Relaxed structures: TiRuNiAl

Films of TiRuNiAl with (110) faces were cut to different thicknesses. Each has the bulk's composition, and bare surfaces. The in-plane lattice was held at the bulk's, and all atoms relaxed.

TiRuNiAl (P4mm), relaxed in PBE (Quantum ESPRESSO):
{"group": "P4mm", "cell": {"a": 3.073, "c": 5.749}, "sites": [["Al", "1b", 0.5, 0.5, 0.7426], ["Ni", "1a", 0, 0, 0.5044], ["Ru", "1a", 0, 0, 0.0029], ["Ti", "1b", 0.5, 0.5, 0.2501]]}

The (110) surface of TiRuNiAl (P4mm), 4.3 Å film, relaxed in PBE (Quantum ESPRESSO):
8
Lattice="5.7503 0 0 0 4.3461 0 0 0 15.1718" pbc="T T F"
Al 1.445 0 6.386
Ti 4.369 0 6.5
Ru 5.744 2.173 6.633
Ni 2.817 2.173 6.727
Ni 2.817 0 8.445
Ru 5.744 0 8.539
Ti 4.369 2.173 8.672
Al 1.445 2.173 8.786

The (110) surface of TiRuNiAl (P4mm), 6.5 Å film, relaxed in PBE (Quantum ESPRESSO):
12
Lattice="5.7503 0 0 0 4.3461 0 0 0 17.3437" pbc="T T F"
Al 1.471 0 6.445
Ti 4.362 0 6.455
Ru 0.015 2.173 6.617
Ni 2.813 2.173 6.673
Ni 2.846 0 8.672
Ru 5.696 0 8.672
Al 1.443 2.173 8.672
Ti 4.32 2.173 8.672
Ru 0.015 2.173 10.726
Ni 2.813 2.173 10.67
Al 1.471 0 10.899
Ti 4.362 0 10.888

The (110) surface of TiRuNiAl (P4mm), 8.7 Å film, relaxed in PBE (Quantum ESPRESSO):
16
Lattice="5.7503 0 0 0 4.3461 0 0 0 19.5155" pbc="T T F"
Al 1.464 0 6.421
Ti 4.371 0 6.437
Ru 0.035 2.173 6.646
Ni 2.797 2.173 6.687
Ni 2.843 0 8.594
Ti 4.318 2.173 8.639
Ru 5.71 0 8.662
Al 1.464 2.173 8.752
Al 1.464 0 10.764
Ti 4.318 0 10.877
Ni 2.843 2.173 10.921
Ru 5.71 2.173 10.853
Ni 2.797 0 12.828
Ru 0.035 0 12.869
Al 1.464 2.173 13.095
Ti 4.371 2.173 13.078
